Relaxed structures: TiWO4

Biaxial strain was applied to TiWO4 in the (001) plane. Positive strain is tensile. The atoms and the rest of the lattice relaxed, so that the only stress is the imposed one.

TiWO4 (I-4m2), -0.75% biaxial strain in the (001) plane, relaxed in r2SCAN (our DFT code):
{"group": "I-4m2", "cell": {"a": 3.872, "c": 8.641}, "sites": [["O", "4e", 0, 0, 0.2376], ["O", "4f", 0, 0.5, 0.006], ["Ti", "2c", 0, 0.5, 0.25], ["W", "2a", 0, 0, 0]]}

TiWO4 (I-4m2), -0.75% biaxial strain in the (001) plane, relaxed in PBEsol (GPAW):
{"group": "I-4m2", "cell": {"a": 3.871, "c": 8.55}, "sites": [["O", "4e", 0, 0, 0.2397], ["O", "4f", 0, 0.5, 0.0044], ["Ti", "2c", 0, 0.5, 0.25], ["W", "2a", 0, 0, 0]]}

TiWO4 (I-4m2), -1.5% biaxial strain in the (001) plane, relaxed in r2SCAN (our DFT code):
{"group": "I-4m2", "cell": {"a": 3.843, "c": 8.667}, "sites": [["O", "4e", 0, 0, 0.2376], ["O", "4f", 0, 0.5, 0.0058], ["Ti", "2c", 0, 0.5, 0.25], ["W", "2a", 0, 0, 0]]}

TiWO4 (I-4m2), -1.5% biaxial strain in the (001) plane, relaxed in PBEsol (GPAW):
{"group": "I-4m2", "cell": {"a": 3.842, "c": 8.577}, "sites": [["O", "4e", 0, 0, 0.2397], ["O", "4f", 0, 0.5, 0.0045], ["Ti", "2c", 0, 0.5, 0.25], ["W", "2a", 0, 0, 0]]}

TiWO4 (I-4m2), -2.25% biaxial strain in the (001) plane, relaxed in r2SCAN (our DFT code):
{"group": "I-4m2", "cell": {"a": 3.813, "c": 8.696}, "sites": [["O", "4e", 0, 0, 0.2375], ["O", "4f", 0, 0.5, 0.0057], ["Ti", "2c", 0, 0.5, 0.25], ["W", "2a", 0, 0, 0]]}

TiWO4 (I-4m2), -2.25% biaxial strain in the (001) plane, relaxed in PBEsol (GPAW):
{"group": "I-4m2", "cell": {"a": 3.812, "c": 8.607}, "sites": [["O", "4e", 0, 0, 0.2395], ["O", "4f", 0, 0.5, 0.0041], ["Ti", "2c", 0, 0.5, 0.25], ["W", "2a", 0, 0, 0]]}

TiWO4 (I-4m2), -2.25% biaxial strain in the (001) plane, other dimensions held, relaxed in r2SCAN (our DFT code):
{"group": "I-4m2", "cell": {"a": 3.813, "c": 8.613}, "sites": [["O", "4e", 0, 0, 0.2392], ["O", "4f", 0, 0.5, 0.0047], ["Ti", "2c", 0, 0.5, 0.25], ["W", "2a", 0, 0, 0]]}

TiWO4 (I-4m2), -2.25% biaxial strain in the (001) plane, other dimensions held, relaxed in PBEsol (GPAW):
{"group": "I-4m2", "cell": {"a": 3.812, "c": 8.533}, "sites": [["O", "4e", 0, 0, 0.2411], ["O", "4f", 0, 0.5, 0.0032], ["Ti", "2c", 0, 0.5, 0.25], ["W", "2a", 0, 0, 0]]}
